Crystal record: CuSnSb2 (Cmmm)

This crystal was modelled from AuSnSb2 (P2/m) by replacing Au by Cu.

How was it computed?
We optimised the atoms and lattice with plane-wave PBEsol in our DFT code, keeping the symmetry. For comparison we relaxed it with the hybrid HSE06 (our DFT code) and the machine-learned potential PET-MAD-S 1.6.

Computing times, on virtual CPUs of a shared AMD EPYC server
Method | k-points | One run
PBEsol (our DFT code) | 8×9×8 | 30 s on 1 CPU
r2SCAN (VASP) | 8×9×8 | not given
mBEEF (VASP) | 8×9×8 | not given
HSE06 (our DFT code) | 7×7×7 | 33 s on 4 CPUs
HISS (our DFT code) | 7×7×7 | 34 s on 4 CPUs
PET-MAD-S 1.6 | n/a | under 1 s on 1 CPU
One run is the wall time to compute the 4-atom cell from scratch, at fixed geometry with those k-points, plus any analysis of its bands, orbitals and charges, which differs between methods.

PBEsol: This metal's shear constants change too much with the k-mesh or smearing to give. HSE06 tends to make a metal's bands too wide and its moments too large, so a GGA is often nearer to measurement. The density of states is a broadened average over interpolated bands, and can be 20% or more from the value at the Fermi level itself.

Where are the atoms?
data_CuSnSb2
_symmetry_space_group_name_H-M 'Cmmm'
_symmetry_Int_Tables_number 65
_cell_length_a 5.69
_cell_length_b 8.314
_cell_length_c 3.989
_cell_angle_alpha 90
_cell_angle_beta 90
_cell_angle_gamma 90
loop_
_atom_site_label
_atom_site_fract_x
_atom_site_fract_y
_atom_site_fract_z
Sn1 0 0.5 0
Sb1 0 0.2018 0.5
Cu1 0 0 0

What does the calculation predict?
Formation energy (eV/atom): PBEsol gives 0.087, HSE06 gives 0.138, PET-MAD-S 1.6 gives 0.188
Volume per atom (Å³): PBEsol gives 23.59, HSE06 gives 24.14, PET-MAD-S 1.6 gives 24.07
Bulk modulus (GPa): PBEsol gives 68, HSE06 gives 63, PET-MAD-S 1.6 gives 64
Density of states at E_F (states/eV per atom): PBEsol gives 0.49, HSE06 gives 0.44
Highest phonon at Γ (cm⁻¹): PBEsol gives 204, HSE06 gives 193, PET-MAD-S 1.6 gives 193

It has no band gap in PBEsol, and the states at the Fermi level are mainly Sb p and Sn p. It has none in HSE06 or HISS either.

What is known of its stability?
At 0 K, PBEsol finds no imaginary vibration at the zone centre, though PET-MAD-S 1.6 finds a vibration that is very soft or unstable. In PBEsol it is unstable against its elements.